Relaxed structures: Na2H2Ni3P2O10

In Na2H2Ni3P2O10, one O atom in 20 (site 3 of 4) was replaced by S or As. All runs used one cell of 38 atoms, in which the atoms and the lattice relaxed.

Na2H2Ni3P2O10 (P-1), spin-polarized, relaxed in r2SCAN:
{"group": "P-1", "cell": {"a": 4.938, "b": 5.647, "c": 7.648, "alpha": 68.34, "beta": 77.13, "gamma": 90.0}, "sites": [["H", "2i", 0.2485, 0.8577, 0.2847], ["Na", "2i", 0.2861, 0.2324, 0.5354], ["Ni", "1a", 0, 0, 0], ["Ni", "2i", 0.5, 0.2685, 0], ["O", "2i", 0.1962, 0.7362, 0.5274], ["O", "2i", 0.2175, 0.3615, 0.8244], ["O", "2i", 0.2175, 0.8141, 0.8244], ["O", "2i", 0.2269, 0.4036, 0.1929], ["O", "2i", 0.2893, 0.9283, 0.1435], ["P", "2i", 0.0973, 0.6259, 0.7481]]}

Na2H2Ni3P2O10 (started in P-1), spin-polarized, relaxed in PBEsol (doubtful: it relaxed to a cell whose proportions differ from the given one's by over 8%):
{"group": "C2/m", "cell": {"a": 14.102, "b": 5.608, "c": 4.951, "beta": 103.7}, "sites": [["H", "4i", 0.1439, 0, 0.7507], ["Na", "4i", 0.2323, 0, 0.2876], ["Ni", "2a", 0, 0, 0], ["Ni", "4h", 0, 0.2687, 0.5], ["O", "4i", 0.0712, 0, 0.7114], ["O", "4i", 0.0984, 0.5, 0.7739], ["O", "4i", 0.2381, 0.5, 0.2008], ["O", "8j", 0.0876, 0.2709, 0.2193], ["P", "4i", 0.1262, 0.5, 0.0981]]}

Na2H2Ni3P2O10 (P-1), spin-polarized, relaxed in HSE06:
{"group": "P-1", "cell": {"a": 4.949, "b": 5.697, "c": 7.664, "alpha": 68.18, "beta": 77.01, "gamma": 90.0}, "sites": [["H", "2i", 0.2465, 0.858, 0.284], ["Na", "2i", 0.2875, 0.233, 0.5342], ["Ni", "1a", 0, 0, 0], ["Ni", "2i", 0.5, 0.267, 0], ["O", "2i", 0.1921, 0.7353, 0.5292], ["O", "2i", 0.2163, 0.3637, 0.8245], ["O", "2i", 0.2163, 0.8118, 0.8245], ["O", "2i", 0.227, 0.4055, 0.189], ["O", "2i", 0.2889, 0.9283, 0.1434], ["P", "2i", 0.0962, 0.6253, 0.7494]]}

Na2H2Ni3P2O10 (P-1), spin-polarized, relaxed in HISS:
{"group": "P-1", "cell": {"a": 4.925, "b": 5.683, "c": 7.641, "alpha": 68.17, "beta": 76.95, "gamma": 90.0}, "sites": [["H", "2i", 0.2463, 0.8578, 0.2845], ["Na", "2i", 0.2873, 0.2328, 0.5347], ["Ni", "1a", 0, 0, 0], ["Ni", "2i", 0.5, 0.2664, 0], ["O", "2i", 0.1899, 0.7348, 0.5303], ["O", "2i", 0.2153, 0.3645, 0.825], ["O", "2i", 0.2153, 0.8105, 0.825], ["O", "2i", 0.2275, 0.4066, 0.1869], ["O", "2i", 0.2882, 0.9279, 0.1443], ["P", "2i", 0.0954, 0.625, 0.75]]}

S substituting for O (site 3 of 4) in Na2H2Ni3P2O10 (P-1), 1 in 20, spin-polarized, relaxed in r2SCAN:
38
Lattice="1.1385 5.6758 -4.9198 1.1465 -5.6759 -4.9181 -7.1369 2.8429 -0.0577" pbc="T T T"
O -3.811 1.254 -8.832
H 0.061 -0.015 -8.603
O 1.011 -0.021 -8.383
Na -2.379 2.889 -8.089
Ni -5.367 1.301 -7.445
Ni -5.415 4.366 -7.385
Na -1.823 -0.022 -6.382
O -4.598 2.831 -6.402
O 0.187 -1.546 -6.07
O -4.329 0.01 -6.069
H -3.682 2.833 -6.078
O -4.335 5.676 -6.067
O 0.17 1.552 -5.897
O 0.172 4.128 -5.888
O -1.966 2.834 -5.779
P -0.57 -2.844 -5.673
P -0.504 2.839 -5.319
Ni -5.962 -2.825 -4.97
Ni -5.987 2.835 -4.982
P -4.32 0.032 -4.51
P -4.273 5.65 -4.51
O -2.822 5.605 -4.051
O -2.881 0.061 -4.007
O -5.045 1.298 -3.952
O -5.03 -1.241 -3.931
O -4.984 4.379 -3.939
O -0.446 2.836 -3.766
S -0.915 -2.837 -3.659
H -1.11 0.012 -3.677
Na -3.044 2.834 -3.684
O -0.159 0.022 -3.473
Ni -6.551 1.34 -2.472
Ni -6.503 4.363 -2.528
Na -2.96 0.069 -1.461
O -5.758 2.853 -1.466
O -3.075 2.811 -1.431
H -4.795 2.839 -1.306
O -0.937 1.543 -1.135

S substituting for O (site 3 of 4) in Na2H2Ni3P2O10 (P-1), 1 in 20, spin-polarized, relaxed in PBEsol (doubtful: it relaxed to a cell whose proportions differ from the given one's by over 8%):
38
Lattice="1.1366 5.6402 -4.9304 1.1422 -5.6387 -4.9274 -7.0756 2.8232 -0.0485" pbc="T T T"
O -3.791 1.263 -8.841
H 0.034 -0.017 -8.626
O 1.008 -0.024 -8.417
Na -2.317 2.861 -8.142
Ni -5.317 1.291 -7.455
Ni -5.368 4.332 -7.408
Na -1.795 -0.014 -6.398
O -4.568 2.809 -6.403
O 0.2 -1.519 -6.085
O -4.25 0.011 -6.065
H -3.623 2.806 -6.099
O -4.256 5.636 -6.062
O 0.172 1.527 -5.926
O 0.173 4.118 -5.921
O -1.971 2.818 -5.813
P -0.55 -2.824 -5.664
P -0.502 2.822 -5.342
Ni -5.907 -2.812 -4.975
Ni -5.925 2.82 -4.983
P -4.267 0.029 -4.502
P -4.231 5.617 -4.503
O -2.825 0.045 -3.973
O -2.781 5.589 -4.002
O -4.988 -1.25 -3.927
O -4.987 1.307 -3.938
O -4.941 4.337 -3.926
O -0.466 2.819 -3.783
H -1.126 0.019 -3.688
Na -3.008 2.811 -3.664
S -0.854 -2.815 -3.636
O -0.151 0.029 -3.492
Ni -6.499 1.334 -2.484
Ni -6.446 4.339 -2.524
Na -2.936 0.047 -1.463
O -5.715 2.835 -1.462
O -3.074 2.799 -1.391
H -4.73 2.826 -1.308
O -0.925 1.517 -1.146

S substituting for O (site 3 of 4) in Na2H2Ni3P2O10 (P-1), 1 in 20, spin-polarized, relaxed in HSE06:
38
Lattice="1.153 5.7243 -4.929 1.1604 -5.7238 -4.9268 -7.1558 2.8666 -0.0417" pbc="T T T"
O -3.795 1.257 -8.83
H 0.093 -0.007 -8.619
O 1.038 -0.017 -8.399
Na -2.346 2.912 -8.099
Ni -5.366 1.321 -7.442
Ni -5.405 4.39 -7.373
Na -1.829 -0.026 -6.385
O -4.597 2.852 -6.389
O 0.195 -1.572 -6.079
O -4.362 0.007 -6.066
H -3.681 2.854 -6.075
O -4.361 5.727 -6.058
O 0.189 1.577 -5.901
O 0.19 4.149 -5.893
O -1.943 2.856 -5.77
P -0.556 -2.868 -5.683
P -0.481 2.863 -5.324
Ni -5.969 -2.849 -4.963
Ni -5.99 2.858 -4.971
P -4.334 0.028 -4.509
P -4.282 5.702 -4.503
O -2.829 5.659 -4.063
O -2.893 0.059 -4.026
O -5.056 1.29 -3.95
O -5.03 -1.246 -3.926
O -4.985 4.432 -3.931
O -0.406 2.86 -3.774
S -0.901 -2.862 -3.67
H -1.094 0.004 -3.688
Na -3.03 2.863 -3.68
O -0.148 0.018 -3.482
Ni -6.558 1.361 -2.454
Ni -6.518 4.391 -2.519
Na -2.983 0.086 -1.458
O -3.076 2.834 -1.422
O -5.774 2.879 -1.45
H -4.814 2.866 -1.291
O -0.942 1.569 -1.135

S substituting for O (site 3 of 4) in Na2H2Ni3P2O10 (P-1), 1 in 20, spin-polarized, relaxed in HISS:
38
Lattice="1.1447 5.7095 -4.9045 1.1532 -5.7091 -4.902 -7.1273 2.86 -0.0461" pbc="T T T"
O -3.783 1.248 -8.794
H 0.084 -0.008 -8.577
O 1.023 -0.018 -8.356
Na -2.355 2.906 -8.05
Ni -5.348 1.321 -7.408
Ni -5.387 4.375 -7.339
Na -1.817 -0.021 -6.353
O -4.574 2.846 -6.359
O 0.192 -1.574 -6.04
O -4.363 0.008 -6.044
H -3.664 2.848 -6.043
O -4.362 5.713 -6.037
O 0.189 1.578 -5.865
O 0.188 4.132 -5.857
P -0.559 -2.861 -5.652
O -1.933 2.845 -5.731
P -0.479 2.854 -5.292
Ni -5.97 2.85 -4.951
Ni -5.949 -2.84 -4.942
P -4.322 0.028 -4.496
P -4.268 5.688 -4.491
O -2.82 5.643 -4.066
O -2.887 0.059 -4.024
O -5.015 -1.236 -3.915
O -5.041 1.281 -3.94
O -4.966 4.427 -3.921
O -0.393 2.852 -3.751
S -0.909 -2.855 -3.654
H -1.097 0.003 -3.671
Na -3.031 2.862 -3.665
O -0.156 0.018 -3.465
Ni -6.493 4.377 -2.509
Ni -6.532 1.363 -2.444
Na -2.962 0.091 -1.457
O -3.059 2.825 -1.421
O -5.745 2.871 -1.444
H -4.791 2.858 -1.289
O -0.937 1.571 -1.121

As substituting for O (site 3 of 4) in Na2H2Ni3P2O10 (P-1), 1 in 20, spin-polarized, relaxed in r2SCAN:
38
Lattice="1.1216 5.6425 -4.9918 1.1318 -5.6391 -4.9854 -7.1419 2.8268 -0.0834" pbc="T T T"
O -3.85 1.248 -8.988
H 0.042 -0.011 -8.722
O 0.994 0.035 -8.505
Na -2.598 2.876 -8.046
Ni -5.395 1.305 -7.596
Ni -5.43 4.379 -7.494
Na -1.844 -0.044 -6.506
O -4.616 2.819 -6.528
O 0.177 -1.518 -6.206
O -4.346 0.016 -6.185
H -3.733 2.804 -6.125
O -4.299 5.641 -6.14
O 0.15 1.539 -5.953
O 0.167 4.113 -5.939
P -0.583 -2.83 -5.819
O -1.982 2.836 -5.804
P -0.516 2.829 -5.366
Ni -5.963 -2.787 -5.074
Ni 1.127 -0.02 -5.01
P -4.33 0.043 -4.625
P -4.274 5.613 -4.583
O -2.888 0.093 -4.127
O -5.062 1.304 -4.063
O -2.835 5.561 -4.085
O -5.041 -1.223 -4.034
O -5.001 4.339 -4.034
Na -3.076 2.807 -3.771
O -0.434 2.816 -3.813
H -1.126 0.016 -3.733
As -1.043 -2.807 -3.633
O -0.174 -0.032 -3.526
Ni -6.504 4.318 -2.611
Ni -6.537 1.31 -2.515
O -3.05 2.774 -1.567
Na -2.96 0.087 -1.515
O -5.754 2.834 -1.525
H -4.79 2.827 -1.365
O -0.918 1.514 -1.197

As substituting for O (site 3 of 4) in Na2H2Ni3P2O10 (P-1), 1 in 20, spin-polarized, relaxed in PBEsol (doubtful: it relaxed to a cell whose proportions differ from the given one's by over 8%):
38
Lattice="1.1119 5.627 -5.0109 1.1251 -5.6112 -4.9898 -7.0617 2.818 -0.0808" pbc="T T T"
O -3.825 1.274 -9.009
H 0.001 -0.02 -8.754
O 0.978 0.023 -8.545
Na -2.539 2.884 -8.103
Ni -5.329 1.307 -7.613
Ni 1.66 1.526 -7.472
Na -1.809 -0.013 -6.527
O -4.565 2.802 -6.54
O 0.189 -1.488 -6.218
O -4.248 0.023 -6.186
H -3.655 2.763 -6.15
O -4.198 5.621 -6.14
O 0.157 1.524 -5.987
O 0.146 4.119 -5.985
P -0.556 -2.81 -5.802
O -1.992 2.805 -5.832
P -0.516 2.819 -5.394
Ni -5.892 -2.782 -5.085
Ni -5.926 2.816 -5.105
P -4.272 0.042 -4.622
P -4.216 5.606 -4.589
O -2.831 0.067 -4.082
O -4.997 1.32 -4.06
O -5.003 -1.227 -4.044
O -4.94 4.321 -4.027
O -2.783 5.582 -4.029
H -1.146 0.048 -3.759
O -0.449 2.812 -3.835
Na -3.033 2.813 -3.744
As -0.95 -2.788 -3.581
O -0.171 0.002 -3.554
Ni -6.419 4.318 -2.608
Ni 0.553 -1.474 -2.486
Na -2.935 0.099 -1.54
O -5.692 2.83 -1.529
O -3.042 2.764 -1.52
H -4.708 2.826 -1.367
O -0.899 1.495 -1.208
